Relaxed structures: ScTaO4

Films of ScTaO4 with (010) faces were cut to different thicknesses. Each has the bulk's composition, and bare surfaces. Indices refer to the conventional cell of the ordered crystal (C2/c). The in-plane lattice was held at the bulk's, and all atoms relaxed.

The (010) surface of ScTaO4 (C2/c), 5.4 Å film, relaxed in PBE:
12
Lattice="5.1041 0 0 -0.4294 4.9383 0 0 0 17.6281" pbc="T T F"
O 0.934 0.074 6.612
O 3.955 2.395 6.612
Sc 2.23 3.704 7.074
Ta -0.107 1.235 7.652
O 3.465 0.109 8.211
O 1.425 2.36 8.211
O 0.913 0.109 9.417
O 3.977 2.36 9.417
Ta 2.445 1.235 9.976
Sc -0.322 3.704 10.554
O 3.486 0.074 11.016
O 1.403 2.395 11.016

The (010) surface of ScTaO4 (C2/c), 10.8 Å film, relaxed in PBE:
24
Lattice="5.1041 0 0 -0.4294 4.9383 0 0 0 23.0135" pbc="T T F"
O 1.173 0.334 6.472
O 3.716 2.135 6.472
Sc 2.23 3.704 6.968
Ta -0.107 1.235 7.498
O 0.887 2.841 8.075
O 3.573 4.567 8.075
O 1.168 0.456 9.291
O 3.721 2.013 9.291
Sc -0.322 3.704 9.763
Ta 2.445 1.235 10.473
O 1.221 2.747 10.921
O 3.239 4.661 10.921
O 1.436 0.277 12.092
O 3.454 2.192 12.092
Ta 2.23 3.704 12.541
Sc -0.107 1.235 13.25
O 0.953 2.925 13.722
O 3.507 4.482 13.722
O 1.102 0.371 14.939
O 3.788 2.098 14.939
Ta -0.322 3.704 15.515
Sc 2.445 1.235 16.045
O 0.959 2.803 16.542
O 3.501 4.604 16.542

The (010) surface of ScTaO4 (C2/c), 16.2 Å film, relaxed in PBE:
36
Lattice="5.1041 0 0 -0.4294 4.9383 0 0 0 28.3989" pbc="T T F"
O 1.169 0.325 6.419
O 3.72 2.144 6.419
Sc 2.23 3.704 6.945
Ta -0.107 1.235 7.443
O 0.891 2.827 8.053
O 3.569 4.58 8.053
O 1.191 0.432 9.204
O 3.699 2.037 9.204
Sc -0.322 3.704 9.776
Ta 2.445 1.235 10.38
O 1.205 2.684 10.91
O 3.255 4.724 10.91
O 1.318 0.132 11.916
O 3.571 2.338 11.916
Ta 2.23 3.704 12.494
Sc -0.107 1.235 13.069
O 3.463 0.005 13.688
O 1.427 2.464 13.688
O 0.91 0.005 14.711
O 3.979 2.464 14.711
Sc 2.445 1.235 15.33
Ta -0.322 3.704 15.905
O 3.87 0.132 16.483
O 1.019 2.338 16.483
O 3.757 2.684 17.489
O 0.703 4.724 17.489
Ta -0.107 1.235 18.019
Sc 2.23 3.704 18.623
O 3.743 0.432 19.194
O 1.147 2.037 19.194
O 3.443 2.827 20.346
O 1.017 4.58 20.346
Ta 2.445 1.235 20.956
Sc -0.322 3.704 21.454
O 3.721 0.325 21.98
O 1.168 2.144 21.98
